Magnetic moments of RbCrGeO4 (P63)

The starting structure is that of KAlSiO4 (P63), with Al replaced by Cr, Si replaced by Ge, and K replaced by Rb.

Method
VASP relaxed the atoms and the lattice in PBE+U, with PBE PAW potentials (O, Cr_pv, Ge_d, Rb_sv), a 520 eV cutoff, Gaussian smearing of 0.05 eV, U = 3.7 eV on Cr d and 5×5×1 k-points along the computed cell's own vectors. r2SCAN was run once at that geometry, with no U, from the same starting spins. Its potential for Cr has the 3p shell in the core. The spins are collinear and spin–orbit coupling is left out, so no moment has an orbital part. An atom's moment is the part within a sphere round it, so the atoms' moments needn't add up to the cell's. In a test, such moments on V to Ni lay typically 0.2 to 0.4 μB from measured ordered moments. In a test, a search of spin orders like the one below ended with antiparallel spins for three in four known antiferromagnets, and with parallel ones for seven in eight ferromagnets.

Computing times, on virtual CPUs of a shared server
Method | k-points | Work | Runs | Total CPU time
PBE+U (VASP) | 5×5×1 | 1 cell of 28 atoms, relaxed | 10 | 5.5 h
r2SCAN (VASP) | 5×5×1 | 1 cell of 28 atoms, fixed geometry | 1 | 88 min
A total includes any relaxation, mostly from another method's geometry, and further runs for band edges, spin states, other properties or references, whose cells and meshes can differ.

A machine-learned potential finds that the relaxed structure, once disturbed, distorts and gains about 17 meV per atom or more. The PBE+U formation energy is against the pure elements, each relaxed by the same method but with no U on Cr. It includes the fitted corrections of Wang et al. (2021) that the Materials Project uses: −0.687 eV for each O and −1.999 eV for each Cr. In a test on known compounds, such values lay typically 0.05 eV per atom from measured enthalpies, and over 0.18 in one case of ten. It doesn't show whether the crystal is stable against other compounds.

Structure
The crystal is hexagonal (P63). Its 28-atom cell in POSCAR format:
RbCrGeO4
1.0
5.4655 0 0
-2.7327 4.7332 0
0 0 19.6855
O Cr Ge Rb
16 4 4 4
Direct
0.9891 0.627 0.493
0.3621 0.9891 0.243
0.627 0.6379 0.243
0.373 0.3621 0.493
0.6379 0.0109 0.493
0.0109 0.373 0.243
0.6667 0.3333 0.3748
0.3333 0.6667 0.1248
0.9891 0.627 0.993
0.3621 0.9891 0.743
0.627 0.6379 0.743
0.373 0.3621 0.993
0.6379 0.0109 0.993
0.0109 0.373 0.743
0.6667 0.3333 0.8748
0.3333 0.6667 0.6248
0.3333 0.6667 0.0268
0.6667 0.3333 0.2768
0.3333 0.6667 0.5268
0.6667 0.3333 0.7768
0.6667 0.3333 0.4652
0.3333 0.6667 0.2152
0.6667 0.3333 0.9652
0.3333 0.6667 0.7152
0 0 0.3743
0 0 0.1243
0 0 0.8743
0 0 0.6243

Spin moments in μB, in the same order of atoms:
PBE+U: 0.01 0.00 0.00 0.01 0.01 0.00 −0.01 0.00 −0.01 0.00 0.00 −0.01 −0.01 0.00 0.01 0.00 2.85 2.85 −2.85 −2.85 0.00 0.04 0.00 −0.04 0.00 0.00 0.00 0.00
r2SCAN: −0.01 0.02 0.02 −0.01 −0.01 0.02 0.00 0.01 0.01 −0.02 −0.02 0.01 0.01 −0.02 0.00 −0.01 2.75 2.76 −2.75 −2.76 0.00 0.05 0.00 −0.05 0.00 0.00 0.00 0.00

Results
Net spin moment of the 28-atom cell: PBE+U gives 0.00 μB, r2SCAN gives 0.00 μB
Formation energy: PBE+U gives −2.050 eV/atom
Volume: PBE+U gives 18.19 Å³ per atom

In PBE+U the state given has antiparallel spins that cancel, and a gap at the computed k-points. Its spins started with sizes of 4 μB on Cr. The cell was doubled to hold this order. The crystal was first relaxed from a start with parallel spins, and two other patterns of signs were then tried at that geometry. The lower lay 2 meV per atom of Cr below the first state, so it was relaxed in its turn and is the one given. The first had parallel spins, with a net moment of 12.00 μB for this cell. So small a difference leaves the true order open. The relaxation kept the symmetry of the atoms and their starting spins. Any distortions of under 0.02 Å were then averaged out.